Computed properties of In6GaAlAs8 (Pm)

In6GaAlAs8 was built from In6GaAlN8 (Pm; itself made from In3GaN4 by substitution) by replacing N by As.

VASP relaxed the cell in PBEsol, with PBE PAW potentials (Al, Ga_d, As, In_d), a 520 eV cutoff, Gaussian smearing of 0.02 eV. That geometry also served for MS2 (VASP). A copy was also relaxed with the machine-learned potential PET-OMAD-S.

Computing times, on virtual CPUs of a shared server
Method | k-points | One run
PBEsol (VASP) | 4×6×2 | 2.8 min on 16 CPUs
MS2 (VASP) | 4×6×2 | 16 min on 8 CPUs
PET-OMAD-S | n/a | under 1 s on 1 CPU
One run is the wall time to compute the 16-atom cell from scratch, at fixed geometry with those k-points, plus any analysis of its bands, orbitals and charges, which differs between methods.

The crystal is monoclinic, Pm (No. 6), with a = 7.306 Å, b = 4.227 Å, c = 13.916 Å, β = 90.0°. Its sites are As 1a (0.999, 0, 0.9279), 1a (0.000, 0, 0.4411), 1a (0.334, 0, 0.6986), 1a (0.334, 0, 0.1846), 1b (0.500, 1/2, 0.9286), 1b (0.499, 1/2, 0.4408), 1b (0.834, 1/2, 0.6986), 1b (0.834, 1/2, 0.1848); Al 1a (0.000, 0, 0.7507); Ga 1b (0.500, 1/2, 0.7514); In 1a (0.000, 0, 0.2519), 1a (0.333, 0, 0.9953), 1a (0.334, 0, 0.5084), 1b (0.500, 1/2, 0.2516), 1b (0.834, 1/2, 0.9957), 1b (0.833, 1/2, 0.5083).

Property | PBEsol | PET-OMAD-S | MS2
Band gap (eV) | 0.00 | n/a | 0.21
Formation energy (eV/atom) | −0.211 | −0.218 | n/a
Volume per atom (Å³) | 26.86 | 26.88 | n/a
Bulk modulus (GPa) | n/a | 55 | n/a

It has no band gap in PBEsol. The tight-binding model GFN1-xTB has no result, as it failed a test of convergence.

At 0 K, PET-OMAD-S finds no imaginary vibration in a supercell of 32 atoms.